Computed properties of Nb2SnGeO8 (Cmm2)

This crystal was derived from Hf2SnGeO8 (P2; itself made from SnO2 by substitution) by replacing Hf by Si, then replacing Si by Nb.

Method
PBEsol: plane-wave DFT (VASP), gave the structure
PET-MAD-S 1.6: machine-learned potential, relaxed for itself

Computing times, on virtual CPUs of a shared Intel Xeon server
Method | k-points | One run
PBEsol (VASP) | 7×7×6 | 5.4 min on 1 CPU
TPSS (VASP) | 7×7×6 | 9.7 min on 1 CPU
PET-MAD-S 1.6 | n/a | under 1 s on 1 CPU
One run is the wall time to compute the 12-atom cell from scratch, at fixed geometry with those k-points, plus any analysis of its bands, orbitals and charges, which differs between methods.

Structure
{"space_group": "Cmm2 (No. 35)", "abc_angstrom": [6.653, 6.769, 6.395], "angles": [90, 90, 90], "sites": [["O", "4e", 0, 0.3136, 0.0092], ["O", "4d", 0.2025, 0, 0.2723], ["O", "4e", 0, 0.2997, 0.4913], ["O", "4d", 0.1926, 0, 0.7346], ["Ge", "2a", 0, 0, 0.9976], ["Sn", "2b", 0, 0.5, 0.7457], ["Nb", "2b", 0, 0.5, 0.2417], ["Nb", "2a", 0, 0, 0.5002]]}

Nb has 6 O at 1.95 to 2.09 Å; Sn has 6 O at 2.05 to 2.12 Å; Ge has 6 O at 2.11 to 2.21 Å.

Properties
Formation energy (eV/atom): PBEsol gives −2.175
Volume per atom (Å³): PBEsol gives 12.00, PET-MAD-S 1.6 gives 12.22

It has no band gap in PBEsol.

Stability
At 0 K, PET-MAD-S 1.6 finds it unstable, with imaginary vibration at the zone centre (down to 89i cm⁻¹).